Relaxed structures: KAgO

In KAgO, every Ag atom was replaced by Li, Rb or Cs. Each began in the structure of KAgO, and the atoms and the lattice relaxed within its symmetry.

KAgO (P4/nmm), relaxed in LDA (Quantum ESPRESSO):
{"group": "P4/nmm", "origin": 2, "cell": {"a": 3.761, "c": 6.72}, "sites": [["Ag", "2a", 0.25, 0.75, 0], ["K", "2c", 0.25, 0.25, 0.6384], ["O", "2c", 0.25, 0.25, 0.2406]]}

KLiO (P4/nmm), relaxed in HSE06 (our DFT code):
{"group": "P4/nmm", "origin": 2, "cell": {"a": 3.543, "c": 6.31}, "sites": [["K", "2c", 0.25, 0.25, 0.6708], ["Li", "2a", 0.25, 0.75, 0], ["O", "2c", 0.25, 0.25, 0.1618]]}

KLiO (P4/nmm), relaxed in PBEsol (our DFT code):
{"group": "P4/nmm", "origin": 2, "cell": {"a": 3.531, "c": 6.233}, "sites": [["K", "2c", 0.25, 0.25, 0.667], ["Li", "2a", 0.25, 0.75, 0], ["O", "2c", 0.25, 0.25, 0.1644]]}

KLiO (P4/nmm), relaxed in r2SCAN (our DFT code):
{"group": "P4/nmm", "origin": 2, "cell": {"a": 3.549, "c": 6.163}, "sites": [["K", "2c", 0.25, 0.25, 0.6633], ["Li", "2a", 0.25, 0.75, 0], ["O", "2c", 0.25, 0.25, 0.165]]}

KRbO (P4/nmm), unstable to distortion according to a learned potential, relaxed in HSE06 (our DFT code):
{"group": "P4/nmm", "origin": 2, "cell": {"a": 4.67, "c": 6.684}, "sites": [["K", "2c", 0.25, 0.25, 0.6014], ["O", "2c", 0.25, 0.25, 0.2364], ["Rb", "2a", 0.25, 0.75, 0]]}

KRbO (P4/nmm), unstable to distortion according to a learned potential, relaxed in r2SCAN (our DFT code):
{"group": "P4/nmm", "origin": 2, "cell": {"a": 4.615, "c": 6.684}, "sites": [["K", "2c", 0.25, 0.25, 0.6058], ["O", "2c", 0.25, 0.25, 0.2386], ["Rb", "2a", 0.25, 0.75, 0]]}

KCsO (P4/nmm), unstable to distortion according to a learned potential, relaxed in PBEsol (our DFT code):
{"group": "P4/nmm", "origin": 2, "cell": {"a": 4.912, "c": 6.674}, "sites": [["Cs", "2a", 0.25, 0.75, 0], ["K", "2c", 0.25, 0.25, 0.5965], ["O", "2c", 0.25, 0.25, 0.2367]]}

KCsO (P4/nmm), unstable to distortion according to a learned potential, relaxed in r2SCAN (our DFT code):
{"group": "P4/nmm", "origin": 2, "cell": {"a": 4.986, "c": 6.716}, "sites": [["Cs", "2a", 0.25, 0.75, 0], ["K", "2c", 0.25, 0.25, 0.5979], ["O", "2c", 0.25, 0.25, 0.2381]]}

KCsO (P4/nmm), unstable to distortion according to a learned potential, relaxed in LDA (Quantum ESPRESSO):
{"group": "P4/nmm", "origin": 2, "cell": {"a": 4.765, "c": 6.529}, "sites": [["Cs", "2a", 0.25, 0.75, 0], ["K", "2c", 0.25, 0.25, 0.6043], ["O", "2c", 0.25, 0.25, 0.2408]]}
